Relaxed structures: Ni3Ag2CuSn2

Biaxial strain was applied to Ni3Ag2CuSn2 in the (010) plane. Positive strain is tensile. Indices refer to the conventional cell of the ordered crystal (Pm). The atoms and the rest of the lattice relaxed, so that the only stress is the imposed one.

Ni3Ag2CuSn2 (Pm), relaxed in r2SCAN (VASP):
{"group": "Pm", "cell": {"a": 5.354, "b": 4.309, "c": 5.438, "beta": 109.89}, "sites": [["Ag", "1a", 0.8811, 0, 0.1134], ["Ag", "1b", 0.1234, 0.5, 0.8876], ["Cu", "1b", 0.6216, 0.5, 0.8245], ["Ni", "1a", 0.3895, 0, 0.1807], ["Ni", "1a", 0.8163, 0, 0.6089], ["Ni", "1b", 0.1791, 0.5, 0.3906], ["Sn", "1a", 0.3273, 0, 0.6547], ["Sn", "1b", 0.6616, 0.5, 0.3396]]}

Ni3Ag2CuSn2 (Pm), +0.5% biaxial strain in the (010) plane, relaxed in PBEsol (VASP):
{"group": "Pm", "cell": {"a": 5.355, "b": 4.27, "c": 5.427, "beta": 110.36}, "sites": [["Ag", "1a", 0.8799, 0, 0.1161], ["Ag", "1b", 0.1243, 0.5, 0.8853], ["Cu", "1b", 0.6239, 0.5, 0.8224], ["Ni", "1a", 0.3865, 0, 0.1818], ["Ni", "1a", 0.8147, 0, 0.613], ["Ni", "1b", 0.1812, 0.5, 0.3866], ["Sn", "1a", 0.3256, 0, 0.6571], ["Sn", "1b", 0.6639, 0.5, 0.3378]]}

Ni3Ag2CuSn2 (Pm), +1% biaxial strain in the (010) plane, relaxed in PBEsol (VASP):
{"group": "Pm", "cell": {"a": 5.381, "b": 4.25, "c": 5.454, "beta": 110.36}, "sites": [["Ag", "1a", 0.8802, 0, 0.1159], ["Ag", "1b", 0.124, 0.5, 0.8857], ["Cu", "1b", 0.6245, 0.5, 0.8212], ["Ni", "1a", 0.3862, 0, 0.1831], ["Ni", "1a", 0.8139, 0, 0.6136], ["Ni", "1b", 0.1819, 0.5, 0.3859], ["Sn", "1a", 0.3249, 0, 0.6575], ["Sn", "1b", 0.6644, 0.5, 0.3372]]}

Ni3Ag2CuSn2 (Pm), +1.5% biaxial strain in the (010) plane, relaxed in PBEsol (VASP):
{"group": "Pm", "cell": {"a": 5.408, "b": 4.23, "c": 5.481, "beta": 110.36}, "sites": [["Ag", "1a", 0.8805, 0, 0.1157], ["Ag", "1b", 0.1238, 0.5, 0.8861], ["Cu", "1b", 0.625, 0.5, 0.82], ["Ni", "1a", 0.3859, 0, 0.1843], ["Ni", "1a", 0.8131, 0, 0.6141], ["Ni", "1b", 0.1826, 0.5, 0.3853], ["Sn", "1a", 0.3242, 0, 0.6578], ["Sn", "1b", 0.6648, 0.5, 0.3366]]}

Ni3Ag2CuSn2 (Pm), +1.5% biaxial strain in the (010) plane, relaxed in r2SCAN (VASP):
{"group": "Pm", "cell": {"a": 5.435, "b": 4.249, "c": 5.52, "beta": 109.96}, "sites": [["Ag", "1a", 0.8814, 0, 0.1131], ["Ag", "1b", 0.1232, 0.5, 0.8883], ["Cu", "1b", 0.6236, 0.5, 0.8206], ["Ni", "1a", 0.3883, 0, 0.185], ["Ni", "1a", 0.8139, 0, 0.6108], ["Ni", "1b", 0.1815, 0.5, 0.3885], ["Sn", "1a", 0.3252, 0, 0.6557], ["Sn", "1b", 0.6628, 0.5, 0.338]]}

Ni3Ag2CuSn2 (Pm), +1.5% biaxial strain in the (010) plane, other dimensions held, relaxed in PBEsol (VASP):
{"group": "Pm", "cell": {"a": 5.408, "b": 4.291, "c": 5.481, "beta": 110.36}, "sites": [["Ag", "1a", 0.8806, 0, 0.1152], ["Ag", "1b", 0.1239, 0.5, 0.8867], ["Cu", "1b", 0.6238, 0.5, 0.8197], ["Ni", "1a", 0.3873, 0, 0.1845], ["Ni", "1a", 0.8125, 0, 0.6123], ["Ni", "1b", 0.1832, 0.5, 0.3875], ["Sn", "1a", 0.324, 0, 0.6575], ["Sn", "1b", 0.6647, 0.5, 0.3367]]}
